Relaxed structures: Ti5Si3

One point defect at a time was put into Ti5Si3: Ti-on-Si antisite; Ti vacancy (8-fold site); Si-on-Ti antisite (8-fold site). The perfect cell has 32 atoms. Its lattice was held, and the atoms relaxed.

A neutral Ti-on-Si antisite in Ti5Si3 (P63/mcm), 32-atom cell, relaxed in PBEsol (Quantum ESPRESSO):
{"group": "Amm2", "cell": {"a": 10.141, "b": 12.82, "c": 7.401}, "sites": [["Si", "2a", 0, 0, 0.6101], ["Si", "4c", 0.2603, 0, 0.3965], ["Si", "4d", 0, 0.1965, 0.1973], ["Si", "4e", 0.5, 0.1978, 0.1965], ["Si", "8f", 0.248, 0.1965, 0.8048], ["Ti", "2a", 0, 0, 0.2538], ["Ti", "2b", 0.5, 0, 0.2244], ["Ti", "2b", 0.5, 0, 0.5882], ["Ti", "4c", 0.2468, 0, 0.7588], ["Ti", "4d", 0, 0.1247, 0.8775], ["Ti", "4e", 0.5, 0.1208, 0.8763], ["Ti", "8f", 0.124, 0.1655, 0.5002], ["Ti", "8f", 0.2481, 0.125, 0.1252], ["Ti", "8f", 0.3736, 0.1693, 0.4993]]}

A neutral Ti vacancy (8-fold site) in Ti5Si3 (P63/mcm), 32-atom cell, relaxed in PBEsol (Quantum ESPRESSO):
{"group": "P312", "cell": {"a": 7.401, "c": 10.141}, "sites": [["Si", "6l", 0.0029, 0.3965, 0.8809], ["Si", "6l", 0.0033, 0.3943, 0.3738], ["Ti", "1d", "1/3", "2/3", 0.5], ["Ti", "1e", "2/3", "1/3", 0], ["Ti", "1f", "2/3", "1/3", 0.5], ["Ti", "2h", "1/3", "2/3", 0.2379], ["Ti", "2i", "2/3", "1/3", 0.2505], ["Ti", "6l", 0.2469, 0.0025, 0.1264], ["Ti", "6l", 0.25, 0.0014, 0.6254]]}

A neutral Si-on-Ti antisite (8-fold site) in Ti5Si3 (P63/mcm), 32-atom cell, relaxed in PBEsol (Quantum ESPRESSO):
{"group": "P312", "cell": {"a": 7.401, "c": 10.141}, "sites": [["Si", "1c", "1/3", "2/3", 0], ["Si", "6l", 0.0029, 0.3943, 0.3757], ["Si", "6l", 0.3949, 0.005, 0.8744], ["Ti", "1d", "1/3", "2/3", 0.5], ["Ti", "1e", "2/3", "1/3", 0], ["Ti", "1f", "2/3", "1/3", 0.5], ["Ti", "2h", "1/3", "2/3", 0.2411], ["Ti", "2i", "2/3", "1/3", 0.2526], ["Ti", "6l", 0.2479, 0.0001, 0.126], ["Ti", "6l", 0.2501, 0.001, 0.6267]]}
